Relaxed structures: Nb3Au

In Nb3Au, every Nb atom was replaced by Ti, Zr or Ta. Each began in the structure of Nb3Au, and the atoms and the lattice relaxed within its symmetry.

Nb3Au (P4/mmm), relaxed in LDA (GPAW):
{"group": "P4/mmm", "cell": {"a": 3.333, "c": 6.118}, "sites": [["Au", "1b", 0, 0, 0.5], ["Nb", "1a", 0, 0, 0], ["Nb", "2h", 0.5, 0.5, 0.2391]]}

Nb3Au (P4/mmm), relaxed in MS-PBEl (VASP):
{"group": "P4/mmm", "cell": {"a": 3.378, "c": 6.172}, "sites": [["Au", "1b", 0, 0, 0.5], ["Nb", "1a", 0, 0, 0], ["Nb", "2h", 0.5, 0.5, 0.2409]]}

Ti3Au (P4/mmm), relaxed in LDA (GPAW):
{"group": "P4/mmm", "cell": {"a": 2.917, "c": 7.523}, "sites": [["Au", "1b", 0, 0, 0.5], ["Ti", "1a", 0, 0, 0], ["Ti", "2h", 0.5, 0.5, 0.2465]]}

Ti3Au (P4/mmm), relaxed in MS-PBEl (VASP):
{"group": "P4/mmm", "cell": {"a": 2.96, "c": 7.77}, "sites": [["Au", "1b", 0, 0, 0.5], ["Ti", "1a", 0, 0, 0], ["Ti", "2h", 0.5, 0.5, 0.2534]]}

Zr3Au (P4/mmm), relaxed in LDA (GPAW):
{"group": "P4/mmm", "cell": {"a": 3.19, "c": 7.955}, "sites": [["Au", "1b", 0, 0, 0.5], ["Zr", "1a", 0, 0, 0], ["Zr", "2h", 0.5, 0.5, 0.265]]}

Zr3Au (P4/mmm), relaxed in MS-PBEl (VASP):
{"group": "P4/mmm", "cell": {"a": 3.244, "c": 8.16}, "sites": [["Au", "1b", 0, 0, 0.5], ["Zr", "1a", 0, 0, 0], ["Zr", "2h", 0.5, 0.5, 0.2687]]}

Ta3Au (P4/mmm), relaxed in MS-PBEl (VASP):
{"group": "P4/mmm", "cell": {"a": 3.367, "c": 6.172}, "sites": [["Au", "1b", 0, 0, 0.5], ["Ta", "1a", 0, 0, 0], ["Ta", "2h", 0.5, 0.5, 0.2427]]}

Zr3Au (P4/mmm), held on the lattice of Nb3Au, relaxed in r2SCAN (VASP):
{"group": "P4/mmm", "cell": {"a": 3.376, "c": 6.24}, "sites": [["Au", "1b", 0, 0, 0.5], ["Zr", "1a", 0, 0, 0], ["Zr", "2h", 0.5, 0.5, 0.2565]]}

Zr3Au (P4/mmm), held on the lattice of Nb3Au, relaxed in PBEsol (VASP):
{"group": "P4/mmm", "cell": {"a": 3.356, "c": 6.154}, "sites": [["Au", "1b", 0, 0, 0.5], ["Zr", "1a", 0, 0, 0], ["Zr", "2h", 0.5, 0.5, 0.2558]]}

Zr3Au (P4/mmm), held on the lattice of Nb3Au, relaxed in LDA (GPAW):
{"group": "P4/mmm", "cell": {"a": 3.333, "c": 6.118}, "sites": [["Au", "1b", 0, 0, 0.5], ["Zr", "1a", 0, 0, 0], ["Zr", "2h", 0.5, 0.5, 0.2548]]}

Zr3Au (P4/mmm), held on the lattice of Nb3Au, relaxed in MS-PBEl (VASP):
{"group": "P4/mmm", "cell": {"a": 3.378, "c": 6.172}, "sites": [["Au", "1b", 0, 0, 0.5], ["Zr", "1a", 0, 0, 0], ["Zr", "2h", 0.5, 0.5, 0.2572]]}
